Computed properties of Cd4Fe2Se3Te3 (Pm)

This crystal was modelled from Cd4Mn2Se3Te3 (Pm; itself made from Cd2MnTe3 by substitution) by replacing Mn by Fe.

Structure relaxed by PBE in the program VASP. Relaxed separately: the machine-learned potential SevenNet-l3i5.

Computing times, on virtual CPUs of a shared server
Method | k-points | One run
PBE (VASP) | 4×7×3 | 6.2 min on 16 CPUs
SevenNet-l3i5 | n/a | under 1 s on 1 CPU
One run is the wall time to compute the 12-atom cell from scratch, at fixed geometry with those k-points, plus any analysis of its bands, orbitals and charges, which differs between methods.

The spins were started parallel, and another order may lie lower.

Property | PBE | SevenNet-l3i5
Formation energy (eV/atom) | −0.257 | −0.299
Spin moment per atom (μB) | 0.66 | n/a
Volume per atom (Å³) | 30.36 | 30.23
Bulk modulus (GPa) | n/a | 44

It has no band gap in PBE. Local-orbital PBE in the program CP2K has no result, as it didn't converge within the allowed steps.

At 0 K, SevenNet-l3i5 finds no imaginary vibration in a supercell of 24 atoms.

The crystal is monoclinic (Pm). Its primitive cell in POSCAR format:
Cd4Fe2Se3Te3
1.0
7.6431 0 0.0008
0 4.4156 0
-0.0327 0 10.7934
Fe Se Cd Te
2 3 4 3
Direct
0.3495 0 0.6697
0.8175 0.5 0.6532
0.0009 0 0.252
0.3301 0 0.8973
0.6677 0 0.6006
0.0088 0 0.0034
0.1567 0.5 0.3419
0.4898 0.5 0.9851
0.678 0 0.3495
0.1664 0.5 0.6046
0.4998 0.5 0.2475
0.8348 0.5 0.8953

Cd has 2 Se at 2.68 to 2.71 and 2 Te at 2.81 to 2.84 Å; Fe has 2 Se at 2.46 to 2.55 and 2 Te at 2.62 to 2.72 Å.